Relaxed structures: MgSiO3

In MgSiO3, every Si atom was replaced by Ti, Ge or Sn. Each began in the structure of MgSiO3, and the atoms and the lattice relaxed within its symmetry.

MgTiO3 (R-3), relaxed in LDA (VASP):
{"group": "R-3", "cell": {"a": 5.006, "c": 13.693}, "sites": [["Mg", "6c", 0, 0, 0.3548], ["O", "18f", 0.0192, 0.3724, 0.4197], ["Ti", "6c", 0, 0, 0.1446]]}

MgTiO3 (R-3), relaxed in PBE (CP2K):
{"group": "R-3", "cell": {"a": 5.129, "c": 14.071}, "sites": [["Mg", "6c", 0, 0, 0.3566], ["O", "18f", 0.0171, 0.6426, 0.4204], ["Ti", "6c", 0, 0, 0.1434]]}

MgGeO3 (R-3), relaxed in PBE (CP2K):
{"group": "R-3", "cell": {"a": 5.055, "c": 13.994}, "sites": [["Ge", "6c", 0, 0, 0.1526], ["Mg", "6c", 0, 0, 0.3611], ["O", "18f", 0.019, 0.6402, 0.4224]]}

MgGeO3 (R-3), held on the lattice of MgSiO3, relaxed in LDA (VASP):
{"group": "R-3", "cell": {"a": 4.713, "c": 13.433}, "sites": [["Ge", "6c", 0, 0, 0.153], ["Mg", "6c", 0, 0, 0.3548], ["O", "18f", 0.0188, 0.6477, 0.421]]}

MgGeO3 (R-3), held on the lattice of MgSiO3, relaxed in PBE (CP2K):
{"group": "R-3", "cell": {"a": 4.809, "c": 13.794}, "sites": [["Ge", "6c", 0, 0, 0.1527], ["Mg", "6c", 0, 0, 0.3568], ["O", "18f", 0.0188, 0.6448, 0.4214]]}
